Relaxed structures: Ge2SeTe

Shear strain was applied to Ge2SeTe between [010] and [100]. The strain is the decrease of the right angle between them, in hundredths of a radian. Indices refer to the conventional cell of the ordered crystal (P21/m). Only the atoms relaxed in the strained cells.

Ge2SeTe (P21/m), relaxed in r2SCAN+rVV10 (VASP):
{"group": "P2_1/m", "cell": {"a": 4.35, "b": 4.038, "c": 11.858, "beta": 99.75}, "sites": [["Ge", "2e", 0.2389, 0.25, 0.8486], ["Ge", "2e", 0.3115, 0.25, 0.3751], ["Se", "2e", 0.0755, 0.25, 0.6322], ["Te", "2e", 0.3124, 0.25, 0.1386]]}

Ge2SeTe (P21/m), relaxed in LDA (CP2K):
{"group": "P2_1/m", "cell": {"a": 4.173, "b": 4.019, "c": 11.503, "beta": 97.63}, "sites": [["Ge", "2e", 0.2356, 0.25, 0.8547], ["Ge", "2e", 0.2957, 0.25, 0.3792], ["Se", "2e", 0.1093, 0.25, 0.6298], ["Te", "2e", 0.2945, 0.25, 0.132]]}

Ge2SeTe (P21/m), +1.2% shear strain between [010] and [100], relaxed in r2SCAN+rVV10 (VASP):
{"group": "P-1", "cell": {"a": 4.037, "b": 4.356, "c": 11.865, "alpha": 80.01, "beta": 89.9, "gamma": 89.31}, "sites": [["Ge", "2i", 0.2479, 0.7557, 0.8487], ["Ge", "2i", 0.2522, 0.6906, 0.3752], ["Se", "2i", 0.2524, 0.9227, 0.6324], ["Te", "2i", 0.2476, 0.6921, 0.1388]]}

Ge2SeTe (P21/m), +1.2% shear strain between [010] and [100], relaxed in rev-vdW-DF2 (VASP):
{"group": "P-1", "cell": {"a": 4.094, "b": 4.271, "c": 11.798, "alpha": 82.79, "beta": 89.91, "gamma": 89.31}, "sites": [["Ge", "2i", 0.2461, 0.7598, 0.854], ["Ge", "2i", 0.2546, 0.7134, 0.3742], ["Se", "2i", 0.2518, 0.8848, 0.6313], ["Te", "2i", 0.249, 0.707, 0.132]]}

Ge2SeTe (P21/m), +2.4% shear strain between [010] and [100], relaxed in r2SCAN+rVV10 (VASP):
{"group": "P-1", "cell": {"a": 4.037, "b": 4.356, "c": 11.865, "alpha": 80.01, "beta": 89.79, "gamma": 88.62}, "sites": [["Ge", "2i", 0.2443, 0.7557, 0.8488], ["Ge", "2i", 0.2559, 0.6906, 0.3753], ["Se", "2i", 0.2535, 0.9228, 0.6324], ["Te", "2i", 0.2464, 0.6918, 0.1387]]}

Ge2SeTe (P21/m), +2.4% shear strain between [010] and [100], relaxed in rev-vdW-DF2 (VASP):
{"group": "P-1", "cell": {"a": 4.094, "b": 4.272, "c": 11.798, "alpha": 82.79, "beta": 89.83, "gamma": 88.62}, "sites": [["Ge", "2i", 0.2429, 0.7593, 0.854], ["Ge", "2i", 0.2579, 0.7136, 0.3741], ["Se", "2i", 0.2546, 0.8846, 0.6313], ["Te", "2i", 0.2473, 0.7071, 0.132]]}

Ge2SeTe (P21/m), +2.4% shear strain between [010] and [100], relaxed in LDA (CP2K):
{"group": "P-1", "cell": {"a": 4.018, "b": 4.176, "c": 11.499, "alpha": 82.19, "beta": 89.82, "gamma": 88.62}, "sites": [["Ge", "2i", 0.2433, 0.7641, 0.8546], ["Ge", "2i", 0.2587, 0.7026, 0.3794], ["Se", "2i", 0.2533, 0.8927, 0.6297], ["Te", "2i", 0.2481, 0.7052, 0.1321]]}

Ge2SeTe (P21/m), +3.6% shear strain between [010] and [100], relaxed in r2SCAN+rVV10 (VASP):
{"group": "P-1", "cell": {"a": 4.037, "b": 4.357, "c": 11.865, "alpha": 80.01, "beta": 89.69, "gamma": 87.94}, "sites": [["Ge", "2i", 0.2377, 0.7549, 0.8489], ["Ge", "2i", 0.2629, 0.6912, 0.3752], ["Se", "2i", 0.2519, 0.9223, 0.6325], ["Te", "2i", 0.248, 0.6921, 0.1386]]}

Ge2SeTe (P21/m), +3.6% shear strain between [010] and [100], relaxed in rev-vdW-DF2 (VASP):
{"group": "P-1", "cell": {"a": 4.094, "b": 4.272, "c": 11.798, "alpha": 82.79, "beta": 89.74, "gamma": 87.94}, "sites": [["Ge", "2i", 0.2399, 0.7582, 0.854], ["Ge", "2i", 0.2611, 0.7139, 0.3741], ["Se", "2i", 0.2572, 0.8841, 0.6314], ["Te", "2i", 0.2456, 0.7073, 0.132]]}

Ge2SeTe (P21/m), +3.6% shear strain between [010] and [100], relaxed in LDA (CP2K):
{"group": "P-1", "cell": {"a": 4.019, "b": 4.177, "c": 11.499, "alpha": 82.19, "beta": 89.73, "gamma": 87.94}, "sites": [["Ge", "2i", 0.2401, 0.7634, 0.8545], ["Ge", "2i", 0.2626, 0.703, 0.3795], ["Se", "2i", 0.2551, 0.8922, 0.6297], ["Te", "2i", 0.247, 0.705, 0.1321]]}
